Crystal record: In5Ga2N3As4 (R3m)

This crystal was modelled from In5Ga2P3As4 (R3m; itself made from InAs by substitution) by replacing P by N.

How was it computed?
Structure relaxed by r2SCAN in our DFT code. Relaxed separately: PBEsol (our DFT code) and the machine-learned potential PET-OMAD-S.

Computing times, on virtual CPUs of a shared AMD EPYC server
Method | k-points | One run
r2SCAN (our DFT code) | 8×8×8 | 2.8 min on 2 CPUs
r2SCAN (VASP) | 8×8×8 | not given
PBEsol (our DFT code) | 8×8×8 | 2.9 min on 1 CPU
HSE06 (our DFT code) | 8×8×8 | 2.3 min on 16 CPUs
PET-OMAD-S | n/a | under 1 s on 1 CPU
One run is the wall time to compute the 14-atom cell from scratch, at fixed geometry with those k-points, plus any analysis of its bands, orbitals and charges, which differs between methods.

A machine-learned potential finds that this structure, once disturbed, distorts and gains at least 37 meV per atom. The density of states is a broadened average over interpolated bands, and can be 20% or more from the value at the Fermi level itself.

Where are the atoms?
The crystal is trigonal (R3m). Its primitive cell in POSCAR format:
In5Ga2N3As4
1.0
1.9366 3.3544 0
-1.9366 3.3544 0
0 -2.2362 22.7409
N Ga As In
3 2 4 5
Direct
0.9952 0.9952 0.9856
0.5726 0.5726 0.7178
0.1471 0.1471 0.4414
0.6011 0.6011 0.8034
0.8989 0.8989 0.6967
0.2811 0.2811 0.8432
0.863 0.863 0.5891
0.4333 0.4333 0.3
0.7112 0.7112 0.1335
0.3195 0.3195 0.9586
0.1789 0.1789 0.5368
0.4723 0.4723 0.4168
0.7491 0.7491 0.2473
0.0266 0.0266 0.0799

What does the calculation predict?
Formation energy (eV/atom): r2SCAN gives −0.023, PBEsol gives 0.088, PET-OMAD-S gives 0.073
Volume per atom (Å³): r2SCAN gives 21.10, PBEsol gives 20.87, PET-OMAD-S gives 20.94
Bulk modulus (GPa): PET-OMAD-S gives 73
Density of states within 0.4 eV of E_F (states/eV per atom): r2SCAN gives 0.12, PBEsol gives 0.16

It has no band gap in r2SCAN. It has none in HSE06 either.

What is known of its stability?
At 0 K, PET-OMAD-S finds it unstable, with imaginary vibration in a supercell of 56 atoms (down to 49i cm⁻¹).